Relaxed structures: SnGe2Se3

In SnGe2Se3, every Se atom was replaced by O, S or Te. Each began in the structure of SnGe2Se3, and the atoms and the lattice relaxed within its symmetry.

SnGe2Se3 (I4/mmm), unstable to distortion according to a learned potential, relaxed in PBEsol:
{"group": "I4/mmm", "cell": {"a": 4.036, "c": 17.11}, "sites": [["Ge", "4e", 0, 0, 0.3299], ["Se", "2b", 0, 0, 0.5], ["Se", "4e", 0, 0, 0.1724], ["Sn", "2a", 0, 0, 0]]}

SnGe2O3 (I4/mmm), unstable to distortion according to a learned potential, relaxed in PBEsol:
{"group": "I4/mmm", "cell": {"a": 3.257, "c": 19.222}, "sites": [["Ge", "4e", 0, 0, 0.3113], ["O", "2b", 0, 0, 0.5], ["O", "4e", 0, 0, 0.2125], ["Sn", "2a", 0, 0, 0]]}

SnGe2Te3 (I4/mmm), unstable to distortion according to a learned potential, relaxed in PBEsol:
{"group": "I4/mmm", "cell": {"a": 4.277, "c": 18.107}, "sites": [["Ge", "4e", 0, 0, 0.3319], ["Sn", "2a", 0, 0, 0], ["Te", "2b", 0, 0, 0.5], ["Te", "4e", 0, 0, 0.1717]]}

SnGe2S3 (I4/mmm), held on the lattice of SnGe2Se3, relaxed in PBEsol:
{"group": "I4/mmm", "cell": {"a": 4.036, "c": 17.11}, "sites": [["Ge", "4e", 0, 0, 0.3242], ["S", "2b", 0, 0, 0.5], ["S", "4e", 0, 0, 0.176], ["Sn", "2a", 0, 0, 0]]}
